Relaxed structures: AgCuNiSn

Hydrostatic pressure was applied to AgCuNiSn. The atoms and the lattice relaxed at each pressure.

AgCuNiSn (R3m), at 5 GPa, relaxed in r2SCAN:
{"group": "R3m", "cell": {"a": 4.319, "c": 21.683}, "sites": [["Ag", "3a", 0, 0, 0.2539], ["Ag", "3a", 0, 0, 0.8726], ["Cu", "3a", 0, 0, 0.3732], ["Cu", "3a", 0, 0, 0.6293], ["Ni", "3a", 0, 0, 0.1269], ["Ni", "3a", 0, 0, 0.7457], ["Sn", "3a", 0, 0, 0.0102], ["Sn", "3a", 0, 0, 0.4882]]}

AgCuNiSn (R3m), at 5 GPa, relaxed in PBEsol:
{"group": "R3m", "cell": {"a": 4.301, "c": 21.475}, "sites": [["Ag", "3a", 0, 0, 0.2541], ["Ag", "3a", 0, 0, 0.8726], ["Cu", "3a", 0, 0, 0.3738], ["Cu", "3a", 0, 0, 0.628], ["Ni", "3a", 0, 0, 0.1272], ["Ni", "3a", 0, 0, 0.7454], ["Sn", "3a", 0, 0, 0.0097], ["Sn", "3a", 0, 0, 0.4893]]}

AgCuNiSn (R3m), at 10 GPa, relaxed in r2SCAN:
{"group": "R3m", "cell": {"a": 4.281, "c": 21.393}, "sites": [["Ag", "3a", 0, 0, 0.1272], ["Ag", "3a", 0, 0, 0.746], ["Cu", "3a", 0, 0, 0.3717], ["Cu", "3a", 0, 0, 0.6264], ["Ni", "3a", 0, 0, 0.2545], ["Ni", "3a", 0, 0, 0.8731], ["Sn", "3a", 0, 0, 0.511], ["Sn", "3a", 0, 0, 0.9903]]}

AgCuNiSn (R3m), at 10 GPa, relaxed in PBEsol:
{"group": "R3m", "cell": {"a": 4.263, "c": 21.226}, "sites": [["Ag", "3a", 0, 0, 0.1272], ["Ag", "3a", 0, 0, 0.7459], ["Cu", "3a", 0, 0, 0.3725], ["Cu", "3a", 0, 0, 0.6259], ["Ni", "3a", 0, 0, 0.2546], ["Ni", "3a", 0, 0, 0.8729], ["Sn", "3a", 0, 0, 0.5101], ["Sn", "3a", 0, 0, 0.9907]]}

AgCuNiSn (R3m), at 20 GPa, relaxed in r2SCAN:
{"group": "R3m", "cell": {"a": 4.216, "c": 20.968}, "sites": [["Ag", "3a", 0, 0, 0.2541], ["Ag", "3a", 0, 0, 0.873], ["Cu", "3a", 0, 0, 0.3741], ["Cu", "3a", 0, 0, 0.6274], ["Ni", "3a", 0, 0, 0.1268], ["Ni", "3a", 0, 0, 0.7455], ["Sn", "3a", 0, 0, 0.0092], ["Sn", "3a", 0, 0, 0.4899]]}

AgCuNiSn (R3m), at 20 GPa, relaxed in PBEsol:
{"group": "R3m", "cell": {"a": 4.2, "c": 20.837}, "sites": [["Ag", "3a", 0, 0, 0.2542], ["Ag", "3a", 0, 0, 0.8729], ["Cu", "3a", 0, 0, 0.3744], ["Cu", "3a", 0, 0, 0.6268], ["Ni", "3a", 0, 0, 0.1269], ["Ni", "3a", 0, 0, 0.7454], ["Sn", "3a", 0, 0, 0.0088], ["Sn", "3a", 0, 0, 0.4905]]}
